Orthorhombic MgCd2ZnS2O2 from first principles

MgCd2ZnS2O2 was derived from MgCd2ZnO4 (Amm2; itself made from ZnO by substitution) by replacing 50% of the O by S in an ordered pattern.

Method
We optimised the atoms and lattice with plane-wave PBE in our DFT code, keeping the symmetry. We then ran the hybrid HSE06@PBE (GPAW) on the result. For comparison we relaxed it with the machine-learned potential MACE-MPA-0.

Computing times, on virtual CPUs of a shared Intel Xeon (Granite Rapids) server
Method | k-points | One run
PBE (our DFT code) | 8×5×5 | 1.8 min on 1 CPU
r2SCAN+rVV10 (our DFT code) | 8×5×5 | 58 s on 1 CPU
HSE06@PBE (GPAW) | 4×3×3 | not given
MACE-MPA-0 | n/a | under 1 s on 1 CPU
One run is the wall time to compute the 8-atom cell from scratch, at fixed geometry with those k-points, plus any analysis of its bands, orbitals and charges, which differs between methods.

The formation energy's elemental references include the S8 molecule.

Structure
The crystal is orthorhombic (Amm2). Its primitive cell in fractional coordinates:
a, b, c = 3.811, 6.418, 6.418 Å; α, β, γ = 86.38°, 90°, 90°
O 0.5 0.8376 0.1626
O 0.5 0.1626 0.8376
S 0 0.7042 0.7042
S 0 0.3048 0.3048
Mg 0.5 0.1464 0.1464
Zn 0.5 0.845 0.845
Cd 0 0.7057 0.2937
Cd 0 0.2937 0.7057

Mg has 2 O at 1.98 and 2 S at 2.41 Å; Zn has 2 O at 2.04 and 2 S at 2.32 Å; Cd has 2 O at 2.23 and 2 S at 2.57 to 2.63 Å.

Properties
Band gap (eV): PBE gives 1.09, HSE06@PBE gives 2.23
Formation energy (eV/atom): PBE gives −1.170, MACE-MPA-0 gives −1.261
Volume per atom (Å³): PBE gives 19.59, MACE-MPA-0 gives 19.69
Bulk modulus (GPa): PBE gives 69, MACE-MPA-0 gives 71
Harmonic-mean electron mass (m_e): PBE gives 0.172
Harmonic-mean hole mass (m_e): PBE gives 0.45

In PBE the gap is direct; the valence edge is mainly S p and O p.

Stability
At 0 K, PBE finds no imaginary vibration at the zone centre.